Relaxed structures: Y2C2IBr

A uniaxial stress strained a sheet of Y2C2IBr along a shortest lattice vector. Positive strain is tensile. The atoms and the rest of the lattice relaxed, so that the only stress is the imposed one.

A sheet of Y2C2IBr, -1% uniaxial strain along a shortest lattice vector, relaxed in PBE (GPAW):
6
Lattice="3.8071 0 0 -1.9036 3.5871 0 0 0 19.8039" pbc="T T F"
I 1.904 2.107 6.485
Y 0 0.938 8.615
C 0 3.013 9.681
C 1.904 0.559 10.38
Y 1.904 2.633 11.446
Br 0 1.511 13.315

A sheet of Y2C2IBr, +1% uniaxial strain along a shortest lattice vector, relaxed in PBE (GPAW):
6
Lattice="3.884 0 0 -1.942 3.5793 0 0 0 19.8039" pbc="T T F"
I 1.942 2.078 6.507
Y 0 0.927 8.624
C 0 3.004 9.686
C 1.942 0.562 10.375
Y 1.942 2.637 11.437
Br 0 1.529 13.292

A sheet of Y2C2IBr, +2% uniaxial strain along a shortest lattice vector, relaxed in PBE (GPAW):
6
Lattice="3.9225 0 0 -1.9612 3.5753 0 0 0 19.8039" pbc="T T F"
I 1.961 2.064 6.518
Y 0 0.922 8.629
C 0 2.999 9.689
C 1.961 0.563 10.372
Y 1.961 2.639 11.433
Br 0 1.538 13.28

A sheet of Y2C2IBr, +2% uniaxial strain along a shortest lattice vector, other dimensions held, relaxed in PBE (GPAW):
6
Lattice="3.9225 0 0 -1.9612 3.5821 0 0 0 19.8039" pbc="T T F"
I 1.961 2.072 6.521
Y 0 0.927 8.631
C 0 3.005 9.691
C 1.961 0.564 10.37
Y 1.961 2.641 11.43
Br 0 1.538 13.277
